Relaxed structures from a DFT study of InGaZnO4 (R3m) with Y on 6.25% of the Ga sites (7.7×10²⁰ cm⁻³); crystal with Ga and Zn in separate layers, periodic array of neutral dopants, at the undoped r2SCAN lattice

They can include metastable forms, forms that only their symmetry keeps from distorting, and reference structures, such as a clean host or a free molecule. Many lattices were held, and may come from another functional.

A doped cell at another concentration (8 Ga, 9 In, 36 O, 1 Y and 9 Zn atoms), relaxed in r2SCAN on the undoped crystal's lattice:
63
Lattice="-4.966 8.6013 0 9.932 0 0 4.966 -0.9557 -8.5883" pbc="T T T"
O 8.275 6.689 -8.315
O 4.966 0.976 -8.05
O 11.584 0.977 -8.05
O 8.275 0.969 -8.025
O 3.309 3.823 -8.031
O 6.607 3.812 -8.043
O 9.943 3.812 -8.043
O 1.662 6.677 -8.048
O 4.955 6.677 -8.048
Ga 4.989 1.002 -6.062
Ga 8.275 0.958 -6.059
Ga 11.56 1.002 -6.063
O 3.309 1.908 -6.099
O 6.628 1.907 -6.061
O 9.923 1.907 -6.06
Ga 3.309 3.821 -6.068
Ga 6.596 3.778 -6.062
Ga 9.954 3.779 -6.063
O 8.275 4.581 -6.098
O 1.65 4.781 -6.081
O 4.968 4.781 -6.081
Ga 1.705 6.693 -6.057
Ga 4.912 6.693 -6.057
Y 8.275 6.69 -6.121
O 0.171 7.747 -6.1
O 3.309 7.658 -6.092
O 6.447 7.747 -6.1
O 8.276 0.947 -4.113
O 1.673 0.96 -4.108
O 4.946 0.961 -4.107
O 0.002 3.834 -4.102
O 3.309 3.814 -4.13
O 6.618 3.834 -4.102
O 1.658 6.687 -4.099
O 4.961 6.687 -4.099
O -1.657 6.687 -3.948
In 6.616 1.918 -3.064
In 9.936 1.918 -3.065
In 1.654 4.775 -3.054
In 4.965 4.775 -3.053
In 3.309 1.915 -3.038
In 8.276 4.766 -2.969
In 3.31 7.642 -3.007
In 0.005 7.652 -2.988
In 6.613 7.652 -2.989
O 3.309 0.031 -1.954
O 6.61 0.025 -2.006
O 9.941 0.025 -2.006
O 1.655 2.868 -1.991
O 4.964 2.868 -1.991
O 8.276 2.85 -1.983
O 0.026 5.72 -1.959
O 3.31 5.704 -2.011
O 6.593 5.721 -1.96
Zn 0.045 0.032 -0.053
Zn 6.572 0.032 -0.053
Zn 3.309 5.675 -0.062
Zn 3.309 0.01 -0.001
Zn 1.657 2.868 -0.035
Zn 4.961 2.868 -0.035
Zn 8.275 2.869 -0.016
Zn 0 5.729 -0.006
Zn 6.618 5.729 -0.007

A doped cell (15 Ga, 16 In, 64 O, 1 Y and 16 Zn atoms), relaxed in r2SCAN on the undoped crystal's lattice:
112
Lattice="-6.6213 3.8228 8.5883 6.6213 3.8228 8.5883 0 7.6456 -8.5883" pbc="T T T"
O 0.18 7.749 -6.1
O 0.007 3.831 -4.099
O 1.652 6.68 -4.099
O -3.3 9.559 -4.099
O -0.01 9.559 -4.099
O 3.317 9.561 -4.113
O -1.655 6.69 -3.935
In 0.012 7.653 -2.964
O 1.673 8.612 -1.981
O 0.028 5.718 -1.941
O -1.655 8.634 -1.941
Zn -3.318 5.73 0.018
Zn 0.007 5.73 0.018
Zn -1.655 8.61 0.018
Zn 1.657 8.602 -0.014
O 4.966 10.513 0.275
O 0.006 1.934 0.541
O 3.294 7.63 0.541
O -4.944 10.506 0.541
O 1.633 10.506 0.541
O -1.655 4.772 0.556
O 1.665 4.773 0.555
O -3.316 7.649 0.556
O 0.006 7.649 0.556
O -1.655 10.524 0.555
Ga 0.039 1.966 2.526
O -1.655 2.861 2.507
O 1.679 2.891 2.522
Ga -1.655 4.778 2.525
Ga 1.65 4.782 2.523
O -3.308 5.736 2.492
O -0.003 5.736 2.492
O 3.302 5.702 2.522
Ga -3.311 7.646 2.525
Ga 0.001 7.646 2.525
Ga 3.283 7.585 2.526
O 4.966 8.394 2.488
O -4.971 8.604 2.507
O -1.655 8.598 2.492
O 1.66 8.604 2.507
Ga -4.899 10.519 2.526
Ga -1.655 10.506 2.523
Ga 1.589 10.519 2.526
Y 4.966 10.513 2.475
O -3.278 11.478 2.522
O -0.032 11.478 2.522
O 3.131 11.572 2.488
O -4.945 4.79 4.471
O -1.655 4.782 4.472
O 1.635 4.79 4.471
O 4.966 4.771 4.475
O -3.308 7.644 4.472
O -0.003 7.644 4.472
O 3.304 7.653 4.49
O -1.655 10.489 4.471
O 1.659 10.503 4.49
O -0.007 13.384 4.475
In 1.649 2.871 5.525
In -3.307 5.736 5.549
In -0.003 5.736 5.549
In 3.304 5.738 5.525
In -1.655 8.597 5.549
In -3.311 11.461 5.525
In 0 11.461 5.525
In -1.655 2.871 5.557
In -4.962 8.599 5.557
In 1.652 8.599 5.557
In 4.966 8.587 5.624
In 3.299 11.475 5.624
O -3.31 3.83 6.603
O 0 3.83 6.603
O 3.282 3.84 6.568
O -4.959 6.687 6.603
O -1.655 6.69 6.612
O 1.649 6.687 6.603
O 4.966 6.67 6.607
O 3.282 9.541 6.647
O -3.304 9.553 6.603
O -0.006 9.553 6.603
O -1.655 12.391 6.568
O 1.638 12.434 6.607
Zn -6.567 3.854 8.525
Zn 3.257 3.854 8.525
Zn -1.655 12.362 8.525
Zn -3.299 3.829 8.562
Zn -0.012 3.829 8.562
Zn -4.955 6.697 8.562
Zn -1.655 6.69 8.579
Zn 1.644 6.697 8.562
Zn 4.966 6.688 8.574
Zn -3.311 9.544 8.562
Zn 0 9.544 8.562
Zn 1.654 12.425 8.574
O -3.312 5.733 9.146
O 0.001 5.733 9.146
O 3.305 5.757 9.129
O -1.655 8.603 9.146
O 1.646 8.596 9.143
O 0.017 11.452 9.129
Ga -3.302 5.739 11.115
Ga -0.009 5.739 11.115
Ga 3.272 5.789 11.115
O -1.655 6.69 11.086
O 1.631 6.713 11.111
Ga -1.655 8.591 11.115
Ga 1.661 8.604 11.112
O 0.008 9.524 11.111
Ga 0.028 11.408 11.115
In 1.662 6.693 14.113
In 0.006 9.561 14.113
In -1.655 6.69 14.169
O 0.029 7.662 15.157
